Relaxed structures: HfTi4N5

The amount of S in HfTi4N5 was varied, by putting it in place of one N atom (site 3 of 3) in cells of 40 and 10 atoms. In each cell the atoms and the lattice relaxed.

HfTi4N5 (R-3m), relaxed in r2SCAN+D3(BJ)-ATM:
{"group": "R-3m", "cell": {"a": 3.039, "c": 37.003}, "sites": [["Hf", "3a", 0, 0, 0], ["N", "3b", 0, 0, 0.5], ["N", "6c", 0, 0, 0.1016], ["N", "6c", 0, 0, 0.2973], ["Ti", "6c", 0, 0, 0.1995], ["Ti", "6c", 0, 0, 0.4028]]}

S substituting for N (site 3 of 3) in HfTi4N5 (R-3m), 5% S, relaxed in r2SCAN:
{"group": "R3m", "cell": {"a": 6.135, "c": 37.534}, "sites": [["Hf", "3a", 0, 0, 0.5001], ["Hf", "9b", 0.0144, 0.5072, 0.4966], ["N", "3a", 0, 0, 0.0004], ["N", "3a", 0, 0, 0.3977], ["N", "3a", 0, 0, 0.6065], ["N", "3a", 0, 0, 0.7941], ["N", "9b", 0.0001, 0.5, 0.202], ["N", "9b", 0.0024, 0.5012, 0.0006], ["N", "9b", 0.0027, 0.5014, 0.6023], ["N", "9b", 0.1669, 0.3337, 0.7313], ["N", "9b", 0.1674, 0.3349, 0.1296], ["S", "3a", 0, 0, 0.2054], ["Ti", "3a", 0, 0, 0.0961], ["Ti", "3a", 0, 0, 0.3012], ["Ti", "3a", 0, 0, 0.6994], ["Ti", "3a", 0, 0, 0.9026], ["Ti", "9b", 0.0006, 0.5003, 0.6996], ["Ti", "9b", 0.001, 0.5005, 0.3015], ["Ti", "9b", 0.1667, 0.3334, 0.43], ["Ti", "9b", 0.1854, 0.3707, 0.2387]]}

S substituting for N (site 3 of 3) in HfTi4N5 (R-3m), 5% S, relaxed in PBE:
{"group": "R3m", "cell": {"a": 6.157, "c": 37.666}, "sites": [["Hf", "3a", 0, 0, 0.9999], ["Hf", "9b", 0.1734, 0.3467, 0.3367], ["N", "3a", 0, 0, 0.1023], ["N", "3a", 0, 0, 0.4996], ["N", "3a", 0, 0, 0.7059], ["N", "3a", 0, 0, 0.8936], ["N", "9b", 0.0002, 0.5001, 0.2978], ["N", "9b", 0.0003, 0.5002, 0.1021], ["N", "9b", 0.0018, 0.5009, 0.7039], ["N", "9b", 0.1678, 0.3357, 0.8327], ["N", "9b", 0.1678, 0.3357, 0.231], ["S", "3a", 0, 0, 0.2944], ["Ti", "3a", 0, 0, 0.1988], ["Ti", "3a", 0, 0, 0.4039], ["Ti", "3a", 0, 0, 0.5974], ["Ti", "3a", 0, 0, 0.8007], ["Ti", "9b", 0.0365, 0.5182, 0.5946], ["Ti", "9b", 0.1669, 0.3339, 0.1338], ["Ti", "9b", 0.167, 0.334, 0.7368], ["Ti", "9b", 0.1671, 0.3341, 0.5318]]}

S substituting for N (site 3 of 3) in HfTi4N5 (R-3m), 5% S, relaxed in r2SCAN+D3(BJ)-ATM:
{"group": "R3m", "cell": {"a": 6.12, "c": 37.448}, "sites": [["Hf", "3a", 0, 0, 0.4999], ["Hf", "9b", 0.1739, 0.3478, 0.8367], ["N", "3a", 0, 0, 0.2059], ["N", "3a", 0, 0, 0.3935], ["N", "3a", 0, 0, 0.6023], ["N", "3a", 0, 0, 0.9996], ["N", "9b", 0.0004, 0.5002, 0.6021], ["N", "9b", 0.0015, 0.5008, 0.2038], ["N", "9b", 0.1667, 0.3333, 0.1312], ["N", "9b", 0.1679, 0.3358, 0.3327], ["N", "9b", 0.168, 0.336, 0.731], ["S", "3a", 0, 0, 0.7946], ["Ti", "3a", 0, 0, 0.0974], ["Ti", "3a", 0, 0, 0.3007], ["Ti", "3a", 0, 0, 0.6988], ["Ti", "3a", 0, 0, 0.9039], ["Ti", "9b", 0.0372, 0.5186, 0.0947], ["Ti", "9b", 0.1667, 0.3334, 0.2367], ["Ti", "9b", 0.1669, 0.3339, 0.6337], ["Ti", "9b", 0.1671, 0.3343, 0.0318]]}

S substituting for N (site 3 of 3) in HfTi4N5 (R-3m), 20% S, relaxed in r2SCAN:
10
Lattice="1.5422 -2.6712 0 3.0844 0 0 -1.5422 -0.8904 13.3025" pbc="T T T"
Hf 1.542 -2.671 0.447
N 1.542 -0.89 1.773
Ti 3.084 -1.781 2.926
N 1.542 -2.671 4.16
Ti 1.542 -0.89 5.36
N 3.084 -1.781 6.553
Ti 1.542 -2.671 7.784
N 1.542 -0.89 8.974
Ti 0 -1.781 10.041
S 1.542 -2.671 11.843

S substituting for N (site 3 of 3) in HfTi4N5 (R-3m), 20% S, relaxed in PBE:
10
Lattice="1.5468 -2.6791 0 3.0936 0 0 -1.5468 -0.893 13.366" pbc="T T T"
Hf 1.547 -2.679 0.452
N 1.547 -0.893 1.784
Ti 3.094 -1.786 2.946
N 1.547 -2.679 4.182
Ti 1.547 -0.893 5.386
N 3.094 -1.786 6.584
Ti 1.547 -2.679 7.816
N 1.547 -0.893 9.016
Ti 0 -1.786 10.083
S 1.547 -2.679 11.898

S substituting for N (site 3 of 3) in HfTi4N5 (R-3m), 20% S, relaxed in r2SCAN+D3(BJ)-ATM:
10
Lattice="1.5379 -2.6638 0 3.0759 0 0 -1.5379 -0.8879 13.269" pbc="T T T"
Hf 1.538 -2.664 0.442
N 1.538 -0.888 1.77
Ti 3.076 -1.776 2.919
N 1.538 -2.664 4.149
Ti 1.538 -0.888 5.348
N 3.076 -1.776 6.538
Ti 1.538 -2.664 7.766
N 1.538 -0.888 8.952
Ti 0 -1.776 10.019
S 1.538 -2.664 11.808
